Relaxed structures: Ta3NbCo8

In Ta3NbCo8, every Co atom was replaced by Al, Ni or Ir. Each began in the structure of Ta3NbCo8, and the atoms and the lattice relaxed within its symmetry.

Ta3NbIr8 (P3m1), held on the lattice of Ta3NbCo8, relaxed in PBEsol (VASP):
{"group": "P3m1", "cell": {"a": 4.695, "c": 7.656}, "sites": [["Ir", "1b", "1/3", "2/3", 0], ["Ir", "1b", "1/3", "2/3", 0.5001], ["Ir", "3d", 0.1621, 0.3242, 0.25], ["Ir", "3d", 0.5046, 0.0091, 0.7501], ["Nb", "1a", 0, 0, 0.9284], ["Ta", "1a", 0, 0, 0.5721], ["Ta", "1c", "2/3", "1/3", 0.0708], ["Ta", "1c", "2/3", "1/3", 0.4284]]}
